Computed properties of CdHgSn2Se2 (Pmma)

This crystal was derived from HgSnSe (C2/m) by making a 2 + 2 superlattice of Hg and Cd (010) planes (on the ordered crystal's own axes).

Method
We optimised the atoms and lattice with plane-wave r2SCAN in VASP, keeping the symmetry. For comparison we relaxed it with PBEsol (VASP).

Computing times, on virtual CPUs of a shared Intel Xeon server
Method | k-points | One run
r2SCAN (VASP) | 6×4×3 | 4.1 min on 16 CPUs
PBEsol (VASP) | 6×4×3 | 3.6 min on 8 CPUs
SCAN (VASP) | 6×4×3 | 12 min on 8 CPUs
r2SCAN-L (VASP) | 6×4×3 | 7 min on 12 CPUs
HSE06 (VASP) | 6×4×4 | 4.1 h on 16 CPUs
One run is the wall time to compute the 24-atom cell from scratch, at fixed geometry with those k-points, plus any analysis of its bands, orbitals and charges, which differs between methods. HSE06 (VASP) takes its exact exchange from every second k-point along each axis.

A machine-learned potential finds that this structure, once disturbed, distorts and gains at least 13 meV per atom. In a related crystal, the refractive index at 589 nm and density of states within 0.4 eV of E_F still moved on a denser k-mesh. Optical values are for the mean permittivity over polarisations, from direct transitions, broadened by 0.1 eV or more, and lack excitons, local fields and phonons. They have a k-mesh of their own (8×6×4), which can leave them a few per cent off. Free electrons have Gaussian fillings of 0.2 eV here, and an assumed damping of 0.1 eV. In tests on known metals, the reflectance of orange or red light was typically 5 points off, but up to 30 in coloured ones such as copper and gold. In tests on known crystals, the index and extinction at 193 nm were typically 0.1 off, and at times 0.6. The density of states is a broadened average over interpolated bands, and can be 20% or more from the value at the Fermi level itself. A review of the runs doubts the density of states from r2SCAN (VASP), as the k-mesh, or the interpolation on it, may be too coarse.

Structure
The crystal is orthorhombic, Pmma (No. 51), with a = 5.949 Å, b = 12.052 Å, c = 9.014 Å. Its sites are Se 4k (1/4, 0.2505, 0.355), 2f (1/4, 1/2, 0.646), 2e (1/4, 0, 0.643); Sn 4k (1/4, 0.2497, 0.663), 2f (1/4, 1/2, 0.336), 2e (1/4, 0, 0.336); Cd 4k (1/4, 0.3757, 0.000); Hg 4k (3/4, 0.1270, 0.002).

Properties
Property | r2SCAN | PBEsol
Formation energy (eV/atom) | −0.235 | −0.253
Volume per atom (Å³) | 26.93 | 25.33
Reflectance at 589 nm (%) | 51.9 | 63.6
Refractive index at 589 nm | 3.77 | 4.00
Extinction coefficient at 193 nm | 1.57 | 1.57
Density of states within 0.4 eV of E_F (states/eV per atom) | 0.15 | 0.17

It has no band gap in r2SCAN. It has none in HSE06 either.